Relaxed structures: SnPb2SiCGe3

Films of SnPb2SiCGe3 with (010) faces were cut to different thicknesses. Each has the bulk's composition, and bare surfaces. Indices refer to the conventional cell of the ordered crystal (Amm2). The in-plane lattice was held at the bulk's, and all atoms relaxed.

SnPb2SiCGe3 (Amm2), relaxed in PBEsol:
{"group": "Amm2", "cell": {"a": 3.991, "b": 8.291, "c": 11.855}, "sites": [["C", "2a", 0, 0, 0.1213], ["Ge", "2a", 0, 0, 0.6095], ["Ge", "4e", 0.5, 0.2405, 0.3883], ["Pb", "4d", 0, 0.2283, 0.2367], ["Si", "2b", 0.5, 0, 0.4961], ["Sn", "2b", 0.5, 0, 0.0231]]}

The (010) surface of SnPb2SiCGe3 (Amm2), 8.3 Å film, relaxed in PBEsol:
16
Lattice="11.8548 0 0 0 3.9912 0 0 0 21.1275" pbc="T T F"
Ge 1.415 1.996 6.047
Pb 2.808 0 7.292
Ge 10.654 0 7.755
Si 0.179 1.996 8.208
C 4.479 0 8.796
Sn 5.383 1.996 9.169
Pb 9.176 0 10.135
Ge 1.47 1.996 10.249
Ge 7.398 1.996 10.879
Pb 3.249 0 10.993
Sn 11.311 1.996 11.959
C 10.406 0 12.332
Si 6.107 1.996 12.919
Ge 4.726 0 13.373
Pb 8.736 0 13.836
Ge 7.342 1.996 15.08

The (010) surface of SnPb2SiCGe3 (Amm2), 12.4 Å film, relaxed in PBEsol:
24
Lattice="11.8548 0 0 0 3.9912 0 0 0 25.2702" pbc="T T F"
Ge 1.23 1.996 6.11
Pb 2.767 0 7.159
Ge 10.502 0 8.111
Si 0.094 1.996 8.309
Sn 5.635 1.996 8.535
C 4.485 0 8.642
Ge 1.227 1.996 10.414
Pb 3.108 0 10.57
Pb 9.293 0 10.593
Ge 7.392 1.996 10.595
Ge 4.849 0 12.635
C 10.428 0 12.635
Si 6.169 1.996 12.635
Sn 11.562 1.996 12.635
Pb 3.108 0 14.7
Pb 9.293 0 14.677
Ge 7.392 1.996 14.675
Ge 1.227 1.996 14.856
C 4.485 0 16.629
Sn 5.635 1.996 16.735
Si 0.094 1.996 16.962
Ge 10.502 0 17.159
Pb 2.767 0 18.111
Ge 1.23 1.996 19.16

The (010) surface of SnPb2SiCGe3 (Amm2), 16.6 Å film, relaxed in PBEsol:
32
Lattice="11.8548 0 0 0 3.9912 0 0 0 29.4129" pbc="T T F"
Ge 1.307 1.996 5.997
Pb 2.794 0 7.144
Si 0.143 1.996 8.163
Sn 5.657 1.996 8.286
Ge 10.617 0 8.363
C 4.466 0 8.643
Ge 1.145 1.996 10.339
Pb 3.105 0 10.527
Ge 7.255 1.996 10.543
Pb 9.132 0 10.676
C 10.401 0 12.642
Si 6.117 1.996 12.643
Sn 11.541 1.996 12.59
Ge 4.774 0 12.682
Pb 9.099 0 14.549
Ge 1.359 1.996 14.704
Ge 7.286 1.996 14.709
Pb 3.171 0 14.864
Ge 10.701 0 16.731
C 4.474 0 16.771
Si 0.189 1.996 16.77
Sn 5.614 1.996 16.823
Pb 3.204 0 18.737
Pb 9.033 0 18.886
Ge 1.327 1.996 18.87
Ge 7.073 1.996 19.074
C 10.393 0 20.77
Ge 4.69 0 21.05
Sn 11.584 1.996 21.127
Si 6.07 1.996 21.25
Pb 8.721 0 22.269
Ge 7.234 1.996 23.416

The (010) surface of SnPb2SiCGe3 (Amm2), 20.7 Å film, relaxed in PBEsol:
40
Lattice="11.8548 0 0 0 3.9912 0 0 0 33.5556" pbc="T T F"
Ge 1.257 1.996 6.041
Pb 2.766 0 7.147
Si 0.1 1.996 8.216
Ge 10.54 0 8.283
Sn 5.637 1.996 8.289
C 4.452 0 8.637
Ge 1.158 1.996 10.365
Pb 3.095 0 10.526
Ge 7.275 1.996 10.513
Pb 9.161 0 10.661
Si 6.1 1.996 12.583
Sn 11.554 1.996 12.617
Ge 4.761 0 12.673
C 10.413 0 12.656
Pb 9.092 0 14.546
Ge 7.274 1.996 14.633
Ge 1.372 1.996 14.746
Pb 3.178 0 14.87
C 4.509 0 16.778
Ge 10.633 0 16.778
Si 0.126 1.996 16.778
Sn 5.676 1.996 16.778
Pb 3.178 0 18.686
Ge 1.372 1.996 18.809
Ge 7.274 1.996 18.922
Pb 9.092 0 19.009
Ge 4.761 0 20.883
C 10.413 0 20.899
Sn 11.554 1.996 20.938
Si 6.1 1.996 20.972
Pb 9.161 0 22.895
Pb 3.095 0 23.029
Ge 7.275 1.996 23.042
Ge 1.158 1.996 23.191
C 4.452 0 24.919
Ge 10.54 0 25.273
Si 0.1 1.996 25.34
Sn 5.637 1.996 25.267
Pb 2.766 0 26.409
Ge 1.257 1.996 27.515
